Computed properties of BaLuPd2Ga2 (P-3m1)

BaLuPd2Ga2 was derived from BaYPd2Ga2 (P-3m1) by replacing Y by Lu.

Method
Structure relaxed by r2SCAN in our DFT code. Relaxed separately: the hybrid HSE06 (our DFT code).

Computing times, on virtual CPUs of a shared AMD EPYC server
Method | k-points | One run
r2SCAN (our DFT code) | 9×9×5 | 61 s on 1 CPU
r2SCAN+SOC (our DFT code) | 9×9×5 | 2 min on 1 CPU
SCAN+rVV10 (VASP) | 9×9×5 | not given
HSE06 (our DFT code) | 7×7×4 | 55 s on 4 CPUs
One run is the wall time to compute the 6-atom cell from scratch, at fixed geometry with those k-points, plus any analysis of its bands, orbitals and charges, which differs between methods.

The plasma energy is the unscreened one, from the bands' slopes on the Fermi surface, which was sampled on a fine grid of its own, and not on the k-mesh. It is not the plasmon's energy, which is shifted by transitions between bands. Among metals that have been measured, Drude fits to optical data mostly come within 10% of such values for simple and noble metals. They are up to about 40% lower for transition metals and their compounds, and lower still for strongly correlated ones. The mean over directions is a root mean square, and can be far from the value in any one direction: here the values in the basal plane and along c differ by a factor of up to 2.1. The resistivity is only the part that phonons cause in a perfect, ordered crystal, by the Boltzmann equation with harmonic phonons and no thermal expansion. In tests, half of 74 compounds measured 1.1 to 2 times r2SCAN's value, or 1.2 to 2.1 times PBEsol's, in part from their defects. A quarter measured more, carbides often several times as much, and a few about a third less than was computed. The mean over directions is the inverse of the mean conductivity, and is near a polycrystal's value. HSE06 tends to make a metal's bands too wide and its moments too large, so a GGA is often nearer to measurement.

Structure
data_BaLuPd2Ga2
_symmetry_space_group_name_H-M 'P-3m1'
_symmetry_Int_Tables_number 164
_cell_length_a 4.505
_cell_length_b 4.505
_cell_length_c 7.827
_cell_angle_alpha 90
_cell_angle_beta 90
_cell_angle_gamma 120
loop_
_atom_site_label
_atom_site_fract_x
_atom_site_fract_y
_atom_site_fract_z
Ga1 0.6667 0.3333 0.3117
Lu1 0 0 0.5
Pd1 0.3333 0.6667 0.3187
Ba1 0 0 0

Properties
Property | Method and value
Formation energy (eV/atom) | r2SCAN gives −0.801, HSE06 gives −0.849
Volume per atom (Å³) | r2SCAN gives 22.93, HSE06 gives 23.23
Resistivity from phonons at 300 K (mean over directions), in μΩ cm | r2SCAN gives 39.2
Drude plasma energy (mean over directions), in eV | r2SCAN gives 4.25

It has no band gap in r2SCAN. It has none in HSE06 either.

Stability
At 0 K, r2SCAN finds no imaginary vibration in a supercell of 108 atoms.